Relaxed structures: Cu2HgSiS4

Films of Cu2HgSiS4 with (100) faces were cut to different thicknesses. Each has the bulk's composition, and bare surfaces. Indices refer to the conventional cell of the ordered crystal (I-42m). The in-plane lattice was held at the bulk's, and all atoms relaxed.

Cu2HgSiS4 (I-42m), relaxed in PBEsol:
{"group": "I-42m", "cell": {"a": 5.413, "c": 10.242}, "sites": [["Cu", "4d", 0, 0.5, 0.25], ["Hg", "2a", 0, 0, 0], ["S", "8i", 0.2188, 0.2188, 0.6323], ["Si", "2b", 0, 0, 0.5]]}

The (100) surface of Cu2HgSiS4 (I-42m), 5.4 Å film, relaxed in PBEsol:
16
Lattice="5.4134 0 0 0 10.2417 0 0 0 18.0759" pbc="T T F"
S 1.428 1.201 6.432
S 3.985 9.041 6.432
Si 2.707 0 7.523
Cu 0.074 2.014 7.932
Cu 5.339 8.228 7.932
Hg 2.707 5.121 8.316
S 3.629 1.413 8.994
S 1.785 8.829 8.994
S 0.922 3.708 9.082
S 4.492 6.534 9.082
Hg 0 0 9.76
Cu 2.781 3.107 10.144
Cu 2.632 7.135 10.144
Si 0 5.121 10.553
S 4.135 3.92 11.644
S 1.278 6.321 11.644

The (100) surface of Cu2HgSiS4 (I-42m), 5.4 Å film, relaxed in r2SCAN:
16
Lattice="5.4671 0 0 0 10.2782 0 0 0 18.0759" pbc="T T F"
S 1.464 1.209 6.427
S 4.004 9.069 6.427
Si 2.734 0 7.502
Cu 0.08 2.037 7.917
Cu 5.387 8.242 7.917
Hg 2.734 5.139 8.318
S 3.671 1.407 8.972
S 1.796 8.872 8.972
S 0.938 3.732 9.104
S 4.529 6.546 9.104
Hg 0 0 9.758
Cu 2.814 3.103 10.159
Cu 2.653 7.176 10.159
Si 0 5.139 10.573
S 4.197 3.93 11.649
S 1.27 6.348 11.649

The (100) surface of Cu2HgSiS4 (I-42m), 8.1 Å film, relaxed in PBEsol:
24
Lattice="5.4134 0 0 0 10.2417 0 0 0 20.7826" pbc="T T F"
S 1.434 1.212 6.474
S 3.979 9.029 6.474
Hg 2.707 5.121 7.284
Si 2.707 0 7.601
Cu 0.314 2.059 8.11
Cu 5.1 8.183 8.11
S 3.82 1.391 8.941
S 1.593 8.851 8.941
S 1.172 3.806 9.161
S 4.242 6.436 9.161
Hg 0 0 10.391
Cu 2.707 2.735 10.391
Si 0 5.121 10.391
Cu 2.707 7.506 10.391
S 4.242 3.806 11.621
S 1.172 6.436 11.621
S 1.593 1.391 11.841
S 3.82 8.851 11.841
Cu 5.1 2.059 12.672
Cu 0.314 8.183 12.672
Si 2.707 0 13.182
Hg 2.707 5.121 13.498
S 3.979 1.212 14.309
S 1.434 9.029 14.309

The (100) surface of Cu2HgSiS4 (I-42m), 8.1 Å film, relaxed in r2SCAN:
24
Lattice="5.4671 0 0 0 10.2782 0 0 0 20.7826" pbc="T T F"
S 1.463 1.214 6.471
S 4.004 9.065 6.471
Hg 2.734 5.139 6.912
Si 2.734 0 7.591
Cu 0.306 2.118 8.071
Cu 5.161 8.16 8.071
S 3.857 1.391 8.924
S 1.61 8.888 8.924
S 1.187 3.862 9.152
S 4.28 6.416 9.152
Hg 0 0 10.391
Cu 2.734 2.793 10.391
Si 0 5.139 10.391
Cu 2.734 7.486 10.391
S 4.28 3.862 11.631
S 1.187 6.416 11.631
S 1.61 1.391 11.858
S 3.857 8.888 11.858
Cu 5.161 2.118 12.712
Cu 0.306 8.16 12.712
Si 2.734 0 13.191
Hg 2.734 5.139 13.871
S 4.004 1.214 14.312
S 1.463 9.065 14.312

The (100) surface of Cu2HgSiS4 (I-42m), 10.8 Å film, relaxed in PBEsol:
32
Lattice="5.4134 0 0 0 10.2417 0 0 0 23.4893" pbc="T T F"
Hg 2.707 5.121 6.199
S 1.294 1.095 6.554
S 4.119 9.147 6.554
Si 2.707 0 7.645
Cu 0.36 2.186 8.172
Cu 5.054 8.055 8.172
S 3.817 1.442 8.941
S 1.597 8.8 8.941
S 1.264 3.941 9.154
S 4.15 6.301 9.154
Hg 0 0 10.298
Cu 2.646 2.683 10.397
Si 0 5.121 10.387
Cu 2.767 7.559 10.397
S 4.212 3.776 11.619
S 1.201 6.466 11.619
S 1.506 1.345 11.87
S 3.908 8.897 11.87
Si 2.707 0 13.103
Cu 5.353 2.438 13.092
Cu 0.06 7.803 13.092
Hg 2.707 5.121 13.191
S 3.97 1.18 14.335
S 1.443 9.062 14.335
S 1.11 3.679 14.548
S 4.303 6.563 14.548
Cu 3.067 2.935 15.317
Cu 2.347 7.307 15.317
Si 0 5.121 15.844
S 4.001 4.026 16.936
S 1.412 6.216 16.936
Hg 0 0 17.29

The (100) surface of Cu2HgSiS4 (I-42m), 10.8 Å film, relaxed in r2SCAN:
32
Lattice="5.4671 0 0 0 10.2782 0 0 0 23.4893" pbc="T T F"
Hg 2.734 5.139 6.067
S 1.387 1.155 6.491
S 4.08 9.123 6.491
Si 2.734 0 7.584
Cu 0.345 2.204 8.085
Cu 5.122 8.074 8.085
S 3.86 1.417 8.896
S 1.607 8.862 8.896
S 1.25 3.941 9.153
S 4.217 6.338 9.153
Hg 0 0 10.303
Cu 2.696 2.695 10.373
Si 0 5.139 10.369
Cu 2.771 7.584 10.373
S 4.275 3.803 11.607
S 1.192 6.475 11.607
S 1.542 1.336 11.882
S 3.925 8.942 11.882
Si 2.734 0 13.12
Cu 5.43 2.444 13.117
Cu 0.037 7.834 13.117
Hg 2.734 5.139 13.187
S 3.983 1.198 14.336
S 1.484 9.08 14.336
S 1.126 3.722 14.594
S 4.341 6.556 14.594
Cu 3.079 2.935 15.404
Cu 2.388 7.344 15.404
Si 0 5.139 15.906
S 4.121 3.984 16.998
S 1.346 6.294 16.998
Hg 0 0 17.422

The (100) surface of Cu2HgSiS4 (I-42m), 13.5 Å film, relaxed in PBEsol:
40
Lattice="5.4134 0 0 0 10.2417 0 0 0 26.1961" pbc="T T F"
S 1.406 1.208 6.496
S 4.007 9.034 6.496
Hg 2.707 5.121 6.993
Si 2.707 0 7.601
Cu 0.31 2.089 8.137
Cu 5.104 8.153 8.137
S 3.8 1.4 8.949
S 1.614 8.841 8.949
S 1.197 3.847 9.148
S 4.217 6.395 9.148
Hg 0 0 10.303
Cu 2.634 2.676 10.406
Si 0 5.121 10.37
Cu 2.779 7.565 10.406
S 4.231 3.769 11.59
S 1.183 6.472 11.59
S 1.506 1.349 11.909
S 3.907 8.892 11.909
Si 2.707 0 13.098
Cu 0 2.558 13.098
Hg 2.707 5.121 13.098
Cu 0 7.684 13.098
S 3.907 1.349 14.287
S 1.506 8.892 14.287
S 1.183 3.769 14.607
S 4.231 6.472 14.607
Cu 2.779 2.676 15.79
Si 0 5.121 15.826
Cu 2.634 7.565 15.79
Hg 0 0 15.893
S 4.217 3.847 17.048
S 1.197 6.395 17.048
S 1.614 1.4 17.247
S 3.8 8.841 17.247
Cu 5.104 2.089 18.059
Cu 0.31 8.153 18.059
Si 2.707 0 18.595
Hg 2.707 5.121 19.203
S 4.007 1.208 19.7
S 1.406 9.034 19.7
